Relaxed structures: CdZnS2

In CdZnS2, every S atom was replaced by O, Se or Te. Each began in the structure of CdZnS2, and the atoms and the lattice relaxed within its symmetry.

CdZnS2 (P3m1), relaxed in PBEsol (VASP):
{"group": "P3m1", "cell": {"a": 3.94, "c": 19.611}, "sites": [["Cd", "1a", 0, 0, 0.8227], ["Cd", "1b", "1/3", "2/3", 0.0018], ["Cd", "1b", "1/3", "2/3", 0.3348], ["S", "1a", 0, 0, 0.0527], ["S", "1a", 0, 0, 0.3859], ["S", "1a", 0, 0, 0.6945], ["S", "1b", "1/3", "2/3", 0.2066], ["S", "1b", "1/3", "2/3", 0.5397], ["S", "1b", "1/3", "2/3", 0.8741], ["Zn", "1a", 0, 0, 0.1708], ["Zn", "1a", 0, 0, 0.504], ["Zn", "1b", "1/3", "2/3", 0.6583]]}

CdZnO2 (P3m1), relaxed in PBEsol (VASP):
{"group": "P3m1", "cell": {"a": 3.383, "c": 16.89}, "sites": [["Cd", "1a", 0, 0, 0.819], ["Cd", "1b", "1/3", "2/3", 0.0028], ["Cd", "1b", "1/3", "2/3", 0.336], ["O", "1a", 0, 0, 0.0573], ["O", "1a", 0, 0, 0.3906], ["O", "1a", 0, 0, 0.6886], ["O", "1b", "1/3", "2/3", 0.2058], ["O", "1b", "1/3", "2/3", 0.539], ["O", "1b", "1/3", "2/3", 0.8741], ["Zn", "1a", 0, 0, 0.1721], ["Zn", "1a", 0, 0, 0.5056], ["Zn", "1b", "1/3", "2/3", 0.655]]}

CdZnSe2 (P3m1), relaxed in PBEsol (VASP):
{"group": "P3m1", "cell": {"a": 4.131, "c": 20.539}, "sites": [["Cd", "1a", 0, 0, 0.8236], ["Cd", "1b", "1/3", "2/3", 0.0016], ["Cd", "1b", "1/3", "2/3", 0.3346], ["Se", "1a", 0, 0, 0.0517], ["Se", "1a", 0, 0, 0.3849], ["Se", "1a", 0, 0, 0.6956], ["Se", "1b", "1/3", "2/3", 0.2066], ["Se", "1b", "1/3", "2/3", 0.5398], ["Se", "1b", "1/3", "2/3", 0.8741], ["Zn", "1a", 0, 0, 0.1706], ["Zn", "1a", 0, 0, 0.5038], ["Zn", "1b", "1/3", "2/3", 0.6592]]}

CdZnTe2 (P3m1), relaxed in PBEsol (VASP):
{"group": "P3m1", "cell": {"a": 4.424, "c": 22.001}, "sites": [["Cd", "1a", 0, 0, 0.825], ["Cd", "1b", "1/3", "2/3", 0.0011], ["Cd", "1b", "1/3", "2/3", 0.3341], ["Te", "1a", 0, 0, 0.0502], ["Te", "1a", 0, 0, 0.3834], ["Te", "1a", 0, 0, 0.6976], ["Te", "1b", "1/3", "2/3", 0.2067], ["Te", "1b", "1/3", "2/3", 0.5402], ["Te", "1b", "1/3", "2/3", 0.8742], ["Zn", "1a", 0, 0, 0.17], ["Zn", "1a", 0, 0, 0.5031], ["Zn", "1b", "1/3", "2/3", 0.6604]]}

CdZnSe2 (P3m1), held on the lattice of CdZnS2, relaxed in PBEsol (VASP):
{"group": "P3m1", "cell": {"a": 3.94, "c": 19.611}, "sites": [["Cd", "1a", 0, 0, 0.8212], ["Cd", "1b", "1/3", "2/3", 0.0008], ["Cd", "1b", "1/3", "2/3", 0.3335], ["Se", "1a", 0, 0, 0.0534], ["Se", "1a", 0, 0, 0.3864], ["Se", "1a", 0, 0, 0.6938], ["Se", "1b", "1/3", "2/3", 0.2061], ["Se", "1b", "1/3", "2/3", 0.5395], ["Se", "1b", "1/3", "2/3", 0.8741], ["Zn", "1a", 0, 0, 0.1725], ["Zn", "1a", 0, 0, 0.5054], ["Zn", "1b", "1/3", "2/3", 0.6593]]}
